Relaxed structures: MgGeP2

The amount of Rh in MgGeP2 was varied, by putting it in place of one Mg atom in cells of 32 and 16 atoms. In each cell the atoms and the lattice relaxed.

MgGeP2 (I-42d), relaxed in TPSS (VASP):
{"group": "I-42d", "cell": {"a": 5.802, "c": 10.703}, "sites": [["Ge", "4b", 0, 0, 0.5], ["Mg", "4a", 0, 0, 0], ["P", "8d", 0.2215, 0.25, 0.625]]}

Rh substituting for Mg in MgGeP2 (I-42d), 12.5% Rh, relaxed in r2SCAN (VASP):
{"group": "I-4", "cell": {"a": 8.12, "c": 20.931}, "sites": [["Ge", "4e", 0, 0, 0.2514], ["Ge", "4f", 0, 0.5, 0.0036], ["Ge", "8g", 0.2433, 0.2544, 0.8728], ["Mg", "2a", 0, 0, 0], ["Mg", "2b", 0, 0, 0.5], ["Mg", "2c", 0, 0.5, 0.25], ["Mg", "8g", 0.2436, 0.2526, 0.6275], ["P", "8g", 0.0119, 0.2524, 0.8036], ["P", "8g", 0.0138, 0.7402, 0.0661], ["P", "8g", 0.0153, 0.7329, 0.561], ["P", "8g", 0.017, 0.235, 0.3131], ["Rh", "2d", 0, 0.5, 0.75]]}

Rh substituting for Mg in MgGeP2 (I-42d), 12.5% Rh, relaxed in PBEsol (VASP):
{"group": "I-4", "cell": {"a": 8.123, "c": 20.816}, "sites": [["Ge", "4e", 0, 0, 0.251], ["Ge", "4f", 0, 0.5, 0.0041], ["Ge", "8g", 0.2422, 0.2548, 0.8728], ["Mg", "2a", 0, 0, 0], ["Mg", "2b", 0, 0, 0.5], ["Mg", "2c", 0, 0.5, 0.25], ["Mg", "8g", 0.2426, 0.2525, 0.6277], ["P", "8g", 0.0116, 0.2542, 0.8033], ["P", "8g", 0.0134, 0.7405, 0.0665], ["P", "8g", 0.0156, 0.7328, 0.5606], ["P", "8g", 0.0176, 0.2349, 0.3131], ["Rh", "2d", 0, 0.5, 0.75]]}

Rh substituting for Mg in MgGeP2 (I-42d), 12.5% Rh, relaxed in TPSS (VASP):
{"group": "I-4", "cell": {"a": 8.19, "c": 21.065}, "sites": [["Ge", "4e", 0, 0, 0.2513], ["Ge", "4f", 0, 0.5, 0.004], ["Ge", "8g", 0.2426, 0.2546, 0.8728], ["Mg", "2a", 0, 0, 0], ["Mg", "2b", 0, 0, 0.5], ["Mg", "2c", 0, 0.5, 0.25], ["Mg", "8g", 0.2428, 0.2525, 0.6278], ["P", "8g", 0.011, 0.2535, 0.8034], ["P", "8g", 0.0126, 0.7412, 0.0664], ["P", "8g", 0.0146, 0.7335, 0.5608], ["P", "8g", 0.0168, 0.2357, 0.3131], ["Rh", "2d", 0, 0.5, 0.75]]}

Rh substituting for Mg in MgGeP2 (I-42d), 12.5% Rh, relaxed in MS-B86bl (VASP):
{"group": "I-4", "cell": {"a": 8.155, "c": 21.113}, "sites": [["Ge", "4e", 0, 0, 0.252], ["Ge", "4f", 0, 0.5, 0.005], ["Ge", "8g", 0.2412, 0.2555, 0.873], ["Mg", "2a", 0, 0, 0], ["Mg", "2b", 0, 0, 0.5], ["Mg", "2c", 0, 0.5, 0.25], ["Mg", "8g", 0.2425, 0.2526, 0.6279], ["P", "8g", 0.0122, 0.2519, 0.8031], ["P", "8g", 0.0142, 0.7406, 0.0667], ["P", "8g", 0.0156, 0.7313, 0.5605], ["P", "8g", 0.019, 0.2344, 0.3135], ["Rh", "2d", 0, 0.5, 0.75]]}

Rh substituting for Mg in MgGeP2 (I-42d), 12.5% Rh, relaxed in HSE06 (VASP):
{"group": "I-4", "cell": {"a": 8.113, "c": 20.902}, "sites": [["Ge", "4e", 0, 0, 0.2519], ["Ge", "4f", 0, 0.5, 0.0039], ["Ge", "8g", 0.2429, 0.2546, 0.8727], ["Mg", "2a", 0, 0, 0], ["Mg", "2b", 0, 0, 0.5], ["Mg", "2c", 0, 0.5, 0.25], ["Mg", "8g", 0.2435, 0.2536, 0.6277], ["P", "8g", 0.0128, 0.2517, 0.8032], ["P", "8g", 0.0141, 0.7402, 0.0662], ["P", "8g", 0.0156, 0.7324, 0.5609], ["P", "8g", 0.0171, 0.235, 0.3134], ["Rh", "2d", 0, 0.5, 0.75]]}

Rh substituting for Mg in MgGeP2 (I-42d), 25% Rh, relaxed in r2SCAN (VASP):
16
Lattice="-2.8723 2.8693 -5.1752 -2.8723 2.8693 5.1752 5.7099 5.7038 0" pbc="T T T"
Ge -0.009 2.861 -2.55
Rh 2.846 5.712 -2.526
P 1.468 7.225 -1.466
P -1.48 4.145 -1.258
Mg 0.012 5.748 0.002
Mg 5.68 5.677 0.002
Ge 2.776 8.54 -0.002
Ge -2.828 8.624 -0.002
P 1.593 4.279 1.265
P 4.1 7.146 1.265
P -1.471 7.273 1.443
P 1.419 9.89 1.443
Ge 2.846 5.712 2.549
Mg -0.009 2.861 2.56
P 1.353 7.07 3.709
P -1.41 4.445 3.917

Rh substituting for Mg in MgGeP2 (I-42d), 25% Rh, relaxed in PBEsol (VASP):
16
Lattice="-2.8606 2.8576 -5.1831 -2.8606 2.8576 5.1831 5.7046 5.6986 0" pbc="T T T"
Ge -0.004 2.853 -2.561
Rh 2.848 5.703 -2.553
P 1.492 7.187 -1.474
P -1.472 4.127 -1.257
Mg 0.022 5.73 -0.002
Mg 5.674 5.676 -0.002
Ge 2.778 8.514 -0.001
Ge -2.803 8.607 -0.001
P 1.593 4.271 1.279
P 4.103 7.135 1.279
P -1.45 7.258 1.443
P 1.425 9.863 1.443
Mg -0.004 2.853 2.571
Ge 2.848 5.703 2.566
P 1.344 7.076 3.709
P -1.397 4.437 3.926

Rh substituting for Mg in MgGeP2 (I-42d), 25% Rh, relaxed in TPSS (VASP):
16
Lattice="-2.8878 2.8871 -5.2309 -2.8878 2.8871 5.2309 5.7574 5.7559 0" pbc="T T T"
Ge -0.005 2.883 -2.575
Rh 2.874 5.761 -2.566
P 1.493 7.265 -1.482
P -1.489 4.182 -1.267
Mg 5.725 5.733 -0.002
Mg 0.023 5.788 -0.002
Ge 2.801 8.606 -0.001
Ge -2.828 8.689 -0.001
P 1.601 4.312 1.282
P 4.147 7.209 1.282
P -1.459 7.325 1.459
P 1.431 9.971 1.459
Mg -0.005 2.883 2.589
Ge 2.874 5.761 2.576
P 1.368 7.143 3.748
P -1.408 4.47 3.964

Rh substituting for Mg in MgGeP2 (I-42d), 25% Rh, relaxed in MS-B86bl (VASP):
16
Lattice="-2.8925 2.8821 -5.2026 -2.8925 2.8821 5.2026 5.7482 5.7276 0" pbc="T T T"
Rh 2.865 5.737 -2.552
Ge -0.009 2.873 -2.54
P 1.494 7.27 -1.486
P -1.481 4.171 -1.257
Mg 0.026 5.796 0.004
Ge 2.811 8.581 -0.003
Ge -2.866 8.657 -0.003
Mg -0.081 11.441 0.004
P 1.608 4.301 1.271
P 4.122 7.173 1.271
P -1.5 7.308 1.452
P 1.445 9.929 1.452
Mg -0.009 2.873 2.57
Ge 2.865 5.737 2.561
P 1.344 7.085 3.717
P -1.429 4.457 3.946

Rh substituting for Mg in MgGeP2 (I-42d), 25% Rh, relaxed in HSE06 (VASP):
16
Lattice="-2.8891 2.9058 -5.1509 -2.8891 2.9058 5.1509 5.6388 5.6719 0" pbc="T T T"
Ge -0.035 2.871 -2.523
Rh 2.785 5.707 -2.398
P 1.372 7.28 -1.481
P -1.515 4.177 -1.26
Mg -0.043 5.786 0.008
Ge 2.67 8.556 0.005
Ge -2.879 8.669 0.005
Mg -0.166 11.44 0.008
P 1.551 4.273 1.219
P 4.018 7.14 1.219
P -1.506 7.341 1.443
P 1.297 9.885 1.443
Mg -0.035 2.871 2.544
Ge 2.785 5.707 2.51
P 1.308 7.039 3.67
P -1.444 4.471 3.891
